Zr4ZnSb (P4/mcc)

The starting structure is a calculated one from the Alexandria database (agm003757000).

Method
r2SCAN: meta-GGA DFT (VASP), gave the structure
PBEsol: plane-wave DFT (VASP), relaxed for itself
PET-MAD-S 1.6: machine-learned potential, relaxed for itself
SG4: plane-wave DFT (VASP), at the r2SCAN geometry

Computing times, on virtual CPUs of a shared Intel Xeon server
Method | k-points | One run
r2SCAN (VASP) | 5×5×6 | 2.5 min on 12 CPUs
PBEsol (VASP) | 5×5×6 | 4 min on 1 CPU
SG4 (VASP) | 5×5×6 | 5.3 min on 1 CPU
PET-MAD-S 1.6 | n/a | under 1 s on 1 CPU
One run is the wall time to compute the 12-atom cell from scratch, at fixed geometry with those k-points, plus any analysis of its bands, orbitals and charges, which differs between methods.

SG4 is a GGA for solids, built on the semiclassical atom's expansion to fourth order. The density of states is a broadened average over interpolated bands, and can be 20% or more from the value at the Fermi level itself.

Structure
data_Zr4ZnSb
_symmetry_space_group_name_H-M 'P4/mcc'
_symmetry_Int_Tables_number 124
_cell_length_a 6.731
_cell_length_b 6.731
_cell_length_c 5.683
_cell_angle_alpha 90
_cell_angle_beta 90
_cell_angle_gamma 90
loop_
_atom_site_label
_atom_site_fract_x
_atom_site_fract_y
_atom_site_fract_z
Zn1 0 0 0.25
Zr1 0.143 0.3395 0
Sb1 0.5 0.5 0.25

Stability
At 0 K, PBEsol finds no imaginary vibration at the zone centre.

Properties
Formation energy (eV/atom): r2SCAN gives −0.418, PBEsol gives −0.391, PET-MAD-S 1.6 gives −0.434
Volume per atom (Å³): r2SCAN gives 21.46, PBEsol gives 20.79, PET-MAD-S 1.6 gives 21.59
Bulk modulus (GPa): PBEsol gives 113, PET-MAD-S 1.6 gives 99
Density of states within 0.4 eV of E_F (states/eV per atom): r2SCAN gives 0.83, PBEsol gives 0.89, SG4 gives 0.93
Shear modulus (GPa): PBEsol gives 60, PET-MAD-S 1.6 gives 50
Debye temperature from elasticity (K): PBEsol gives 345, PET-MAD-S 1.6 gives 317
Highest phonon at Γ (cm⁻¹): PBEsol gives 258, PET-MAD-S 1.6 gives 249

It has no band gap in r2SCAN, and the states at the Fermi level are mainly Zr d.